Relaxed structures: HfTa2C3

In HfTa2C3, one C atom in 15 (next to 4 Hf and 2 Ta) was replaced by B, O or P. All runs used one cell of 30 atoms, in which the atoms and the lattice relaxed.

B substituting for C (next to 4 Hf and 2 Ta) in HfTa2C3 (I4/mmm), 1 in 15, relaxed in PBEsol:
{"group": "I4/m", "cell": {"a": 7.117, "c": 13.472}, "sites": [["B", "2a", 0, 0, 0], ["C", "4e", 0, 0, 0.3318], ["C", "8h", 0.0997, 0.2996, 0.5], ["C", "16i", 0.1004, 0.3007, 0.169], ["Hf", "2b", 0, 0, 0.5], ["Hf", "8h", 0.1012, 0.3032, 0], ["Ta", "4e", 0, 0, 0.1674], ["Ta", "16i", 0.1003, 0.3005, 0.3333]]}

O substituting for C (next to 4 Hf and 2 Ta) in HfTa2C3 (I4/mmm), 1 in 15, relaxed in PBEsol:
{"group": "I4/m", "cell": {"a": 7.093, "c": 13.511}, "sites": [["C", "4e", 0, 0, 0.3321], ["C", "8h", 0.0989, 0.3016, 0.5], ["C", "16i", 0.1002, 0.2986, 0.1681], ["Hf", "2b", 0, 0, 0.5], ["Hf", "8h", 0.1027, 0.3033, 0], ["O", "2a", 0, 0, 0], ["Ta", "4e", 0, 0, 0.1798], ["Ta", "16i", 0.107, 0.3056, 0.3335]]}

P substituting for C (next to 4 Hf and 2 Ta) in HfTa2C3 (I4/mmm), 1 in 15, relaxed in PBEsol:
{"group": "I4/m", "cell": {"a": 7.166, "c": 13.592}, "sites": [["C", "4e", 0, 0, 0.3341], ["C", "8h", 0.1042, 0.2985, 0.5], ["C", "16i", 0.1003, 0.3008, 0.1693], ["Hf", "2b", 0, 0, 0.5], ["Hf", "8h", 0.1059, 0.3157, 0], ["P", "2a", 0, 0, 0], ["Ta", "4e", 0, 0, 0.1781], ["Ta", "16i", 0.1027, 0.3019, 0.3328]]}
